Relaxed structures: AgCrP2Se6

In AgCrP2Se6, every Cr atom was replaced by Mo or W. Each began in the structure of AgCrP2Se6, and the atoms and the lattice relaxed within its symmetry.

AgCrP2Se6 (C2), spin-polarized, relaxed in r2SCAN+rVV10 (VASP):
{"group": "C2", "cell": {"a": 6.323, "b": 10.956, "c": 7.022, "beta": 106.64}, "sites": [["Ag", "2a", 0, 0.6672, 0], ["Cr", "2a", 0, 0.3329, 0], ["P", "4c", 0.052, 0.0002, 0.1636], ["Se", "4c", 0.2189, 0.1763, 0.2536], ["Se", "4c", 0.2261, 0.3418, 0.7499], ["Se", "4c", 0.2446, 0.4816, 0.2503]]}

AgCrP2Se6 (C2), spin-polarized, relaxed in LDA (SIESTA):
{"group": "C2", "cell": {"a": 6.253, "b": 10.841, "c": 6.79, "beta": 106.86}, "sites": [["Ag", "2a", 0, 0.6671, 0], ["Cr", "2a", 0, 0.3327, 0], ["P", "4c", 0.0535, 0.0003, 0.1695], ["Se", "4c", 0.2198, 0.3363, 0.7434], ["Se", "4c", 0.2264, 0.1816, 0.2604], ["Se", "4c", 0.2353, 0.4819, 0.2574]]}

AgMoP2Se6 (C2), spin-polarized, relaxed in r2SCAN+rVV10 (VASP):
{"group": "C2", "cell": {"a": 6.382, "b": 11.068, "c": 7.055, "beta": 106.76}, "sites": [["Ag", "2a", 0, 0.668, 0], ["Mo", "2a", 0, 0.3326, 0], ["P", "4c", 0.052, 0.0001, 0.1638], ["Se", "4c", 0.2251, 0.1721, 0.2568], ["Se", "4c", 0.2333, 0.3414, 0.746], ["Se", "4c", 0.2489, 0.4862, 0.253]]}

AgMoP2Se6 (C2), spin-polarized, relaxed in LDA (SIESTA):
{"group": "C2", "cell": {"a": 6.33, "b": 10.998, "c": 6.783, "beta": 107.29}, "sites": [["Ag", "2a", 0, 0.6693, 0], ["Mo", "2a", 0, 0.3319, 0], ["P", "4c", 0.054, 0.0001, 0.1707], ["Se", "4c", 0.2272, 0.3356, 0.7387], ["Se", "4c", 0.2344, 0.1766, 0.2641], ["Se", "4c", 0.2397, 0.4872, 0.2593]]}

AgWP2Se6 (C2), unstable to distortion according to a learned potential, relaxed in r2SCAN+rVV10 (VASP):
{"group": "C2", "cell": {"a": 7.17, "b": 10.651, "c": 6.848, "beta": 113.57}, "sites": [["Ag", "2a", 0, 0.6522, 0], ["P", "4c", 0.0724, 0.9984, 0.1712], ["Se", "4c", 0.2144, 0.3334, 0.7701], ["Se", "4c", 0.236, 0.18, 0.2487], ["Se", "4c", 0.2398, 0.482, 0.2718], ["W", "2a", 0, 0.3602, 0]]}

AgWP2Se6 (C2), unstable to distortion according to a learned potential, relaxed in LDA (SIESTA):
{"group": "C2", "cell": {"a": 7.155, "b": 10.552, "c": 6.625, "beta": 114.48}, "sites": [["Ag", "2a", 0, 0.6546, 0], ["P", "4c", 0.0723, 0.9974, 0.1808], ["Se", "4c", 0.2068, 0.3274, 0.7637], ["Se", "4c", 0.2392, 0.4862, 0.2862], ["Se", "4c", 0.249, 0.6809, 0.7524], ["W", "2a", 0, 0.3618, 0]]}
